Relaxed structures: Li2ThN2

In Li2ThN2 at 6 GPa, every Li atom was replaced by Na, Cu or Ag. Each began in the structure of Li2ThN2, and the atoms and the lattice relaxed at 6 GPa within its symmetry.

Na2ThN2 (P-3), at 6 GPa, relaxed in r2SCAN:
{"group": "P-3", "cell": {"a": 6.502, "c": 6.073}, "sites": [["N", "6g", 0, 0.3333, 0.2001], ["Na", "6g", 0.0001, 0.3334, 0.6118], ["Th", "1a", 0, 0, 0], ["Th", "2d", "1/3", "2/3", 0.0001]]}

Na2ThN2 (P-3), at 6 GPa, relaxed in PBEsol:
{"group": "P-3", "cell": {"a": 6.474, "c": 6.051}, "sites": [["N", "6g", 0, 0.3333, 0.1967], ["Na", "6g", 0.0001, 0.3334, 0.6135], ["Th", "1a", 0, 0, 0], ["Th", "2d", "1/3", "2/3", 0.0001]]}

Cu2ThN2 (P-3), at 6 GPa, relaxed in r2SCAN:
{"group": "P-3", "cell": {"a": 6.536, "c": 5.284}, "sites": [["Cu", "6g", 0.1246, 0.7212, 0.4564], ["N", "6g", 0.0322, 0.3533, 0.2144], ["Th", "1a", 0, 0, 0], ["Th", "2d", "1/3", "2/3", 0.9593]]}

Cu2ThN2 (P-3), at 6 GPa, relaxed in PBEsol:
{"group": "P-3", "cell": {"a": 6.483, "c": 5.222}, "sites": [["Cu", "6g", 0.1196, 0.7155, 0.4475], ["N", "6g", 0.0309, 0.3532, 0.2151], ["Th", "1a", 0, 0, 0], ["Th", "2d", "1/3", "2/3", 0.9536]]}

Ag2ThN2 (P-3), at 6 GPa, relaxed in r2SCAN:
{"group": "P-3", "cell": {"a": 6.665, "c": 5.905}, "sites": [["Ag", "6g", 0.1054, 0.7081, 0.4073], ["N", "6g", 0.0049, 0.3363, 0.1834], ["Th", "1a", 0, 0, 0], ["Th", "2d", "1/3", "2/3", 0.9521]]}

Ag2ThN2 (P-3), at 6 GPa, relaxed in PBEsol:
{"group": "P-3", "cell": {"a": 6.637, "c": 5.773}, "sites": [["Ag", "6g", 0.1056, 0.7076, 0.4065], ["N", "6g", 0.0063, 0.3369, 0.1841], ["Th", "1a", 0, 0, 0], ["Th", "2d", "1/3", "2/3", 0.9497]]}
